Relaxed structures: Bi4S3Te3

One point defect at a time was put into Bi4S3Te3: Bi-on-S antisite (site 3 of 3); Bi-on-Te antisite (site 1 of 3); Bi vacancy (site 3 of 4). The perfect cell has 30 atoms. Its lattice was held, and the atoms relaxed.

Bi4S3Te3 (Cm), relaxed in PBE+D3(BJ) (Quantum ESPRESSO):
{"group": "Cm", "cell": {"a": 7.25, "b": 4.186, "c": 19.293, "beta": 97.2}, "sites": [["Bi", "2a", 0.1928, 0.5, 0.0807], ["Bi", "2a", 0.1992, 0, 0.598], ["Bi", "2a", 0.2994, 0, 0.8976], ["Bi", "2a", 0.3059, 0.5, 0.4156], ["S", "2a", 0.0018, 0.5, 0.5049], ["S", "2a", 0.109, 0.5, 0.8267], ["S", "2a", 0.4959, 0.5, 0.9882], ["Te", "2a", 0.1071, 0, 0.32], ["Te", "2a", 0.3915, 0, 0.1759], ["Te", "2a", 0.3974, 0.5, 0.6923]]}

A neutral Bi-on-S antisite (site 3 of 3) in Bi4S3Te3 (Cm), 30-atom cell, spin-polarized, relaxed in PBE+D3(BJ) (Quantum ESPRESSO):
30
Lattice="-6.2785 -3.6249 0 6.2785 -3.6249 0 2.0928 1.2083 19.1414" pbc="T T T"
Bi -4.186 -2.431 1.614
Bi -0.012 -2.41 1.614
Bi 4.174 -2.423 1.568
Te -0.003 -4.835 3.424
Te -2.101 -1.228 3.438
Te 2.072 -1.206 3.438
Te -2.09 -3.623 6.082
Te 2.088 -3.628 6.1
Te 0.003 0.002 6.082
Bi -4.176 -2.429 7.908
Bi -0.006 -2.402 7.908
Bi 4.185 -2.417 7.901
S 4.178 -4.822 9.636
S 2.099 -1.221 9.636
S 0.027 -4.818 9.656
Bi -2.059 -3.629 11.365
Bi 2.071 -3.637 11.373
Bi 6.291 -3.594 11.365
Te -4.146 -2.437 13.19
Te 0.002 -2.372 13.19
Te 4.182 -2.419 13.211
Bi -0.015 -4.842 15.416
S 4.174 -4.82 15.897
S 2.098 -1.225 15.897
Bi -2.145 -3.588 17.26
Bi 2.161 -3.585 17.27
Bi 0.006 -0.063 17.26
S 4.23 -2.391 19.016
S 2.014 -6.001 19.059
S -0.004 -2.505 19.059

A neutral Bi-on-Te antisite (site 1 of 3) in Bi4S3Te3 (Cm), 30-atom cell, relaxed in PBE+D3(BJ) (Quantum ESPRESSO):
30
Lattice="-6.2785 -3.6249 0 6.2785 -3.6249 0 2.0928 1.2083 19.1414" pbc="T T T"
Bi 0.012 -2.398 1.542
Bi 4.208 -2.415 1.542
Bi -4.183 -2.415 1.551
Te 0.003 -4.818 3.368
Te -2.06 -1.189 3.395
Te 2.108 -1.213 3.368
Bi -0.007 -0.004 5.901
Te 2.098 -3.67 6.146
Te -2.129 -3.598 6.146
Bi 4.286 -2.419 7.909
Bi 0.048 -2.328 7.909
Bi -4.192 -2.42 8.013
S -0.016 -4.87 9.729
S -2.13 -1.23 9.681
S 2.052 -1.204 9.729
Bi -0.012 -0.007 11.449
Bi -2.096 -3.642 11.467
Bi 2.077 -3.619 11.467
Te -4.206 -2.429 13.265
Te -0.018 -2.43 13.282
Te 4.164 -2.426 13.282
S -0.008 -4.844 15.807
S -2.087 -1.205 15.809
S 2.08 -1.209 15.807
Bi -2.088 -3.63 17.174
Bi 2.09 -3.618 17.174
Bi -0.008 -0.005 17.171
S -4.15 -2.396 18.932
S -0.009 -2.426 18.909
S 4.173 -2.419 18.909

A neutral Bi vacancy (site 3 of 4) in Bi4S3Te3 (Cm), 30-atom cell, relaxed in PBE+D3(BJ) (Quantum ESPRESSO):
29
Lattice="-6.2785 -3.6249 0 6.2785 -3.6249 0 2.0928 1.2083 19.1414" pbc="T T T"
Bi -4.228 -2.441 1.495
Bi -0.016 -2.415 1.462
Bi 4.179 -2.431 1.462
Te -0.003 -4.838 3.329
Te 2.087 -1.208 3.329
Te -2.107 -1.216 3.403
Te 2.218 -3.585 6.107
Te -1.995 -3.537 6.107
Te 0.1 0.058 6.121
Bi -4.136 -2.388 7.943
Bi 0.118 -2.395 7.953
Bi 4.263 -2.325 7.953
S 0.071 -4.754 9.729
S 2.197 -1.187 9.729
S -1.912 -1.104 9.768
Bi -0.105 -0.061 11.426
Bi -1.989 -3.635 11.575
Bi 2.136 -3.53 11.575
Te 0.053 -2.352 13.372
Te 4.268 -2.403 13.372
Te -4.099 -2.366 13.494
S -2.68 -1.547 15.294
S -0.126 -4.704 15.747
S 2.141 -1.382 15.747
Bi 1.839 -3.655 17.101
Bi 4.033 -0.204 17.101
S 0.033 -2.561 18.955
S -4.142 -2.391 19.038
S 4.077 -2.316 18.955
